Relaxed structures: GaAlO3

Biaxial strain was applied to GaAlO3 in the (0001) plane. Positive strain is tensile. The atoms and the rest of the lattice relaxed, so that the only stress is the imposed one.

GaAlO3 (R-3), -1.5% biaxial strain in the (0001) plane, relaxed in PBE (VASP):
{"group": "R-3", "cell": {"a": 4.858, "c": 13.529}, "sites": [["Al", "6c", 0, 0, 0.3481], ["Ga", "6c", 0, 0, 0.1415], ["O", "18f", 0.0117, 0.7005, 0.2532]]}

GaAlO3 (R-3), -0.75% biaxial strain in the (0001) plane, relaxed in PBE (VASP):
{"group": "R-3", "cell": {"a": 4.895, "c": 13.469}, "sites": [["Al", "6c", 0, 0, 0.3485], ["Ga", "6c", 0, 0, 0.141], ["O", "18f", 0.0115, 0.7007, 0.2532]]}

GaAlO3 (R-3), +0.75% biaxial strain in the (0001) plane, relaxed in PBE (VASP):
{"group": "R-3", "cell": {"a": 4.969, "c": 13.351}, "sites": [["Al", "6c", 0, 0, 0.3492], ["Ga", "6c", 0, 0, 0.14], ["O", "18f", 0.011, 0.3099, 0.2532]]}

GaAlO3 (R-3), +1.5% biaxial strain in the (0001) plane, relaxed in PBE (VASP):
{"group": "R-3", "cell": {"a": 5.006, "c": 13.294}, "sites": [["Al", "6c", 0, 0, 0.3495], ["Ga", "6c", 0, 0, 0.1395], ["O", "18f", 0.0107, 0.3095, 0.2532]]}

GaAlO3 (R-3), +1.5% biaxial strain in the (0001) plane, other dimensions held, relaxed in PBE (VASP):
{"group": "R-3", "cell": {"a": 5.006, "c": 13.409}, "sites": [["Al", "6c", 0, 0, 0.3491], ["Ga", "6c", 0, 0, 0.1397], ["O", "18f", 0.0107, 0.3097, 0.2532]]}
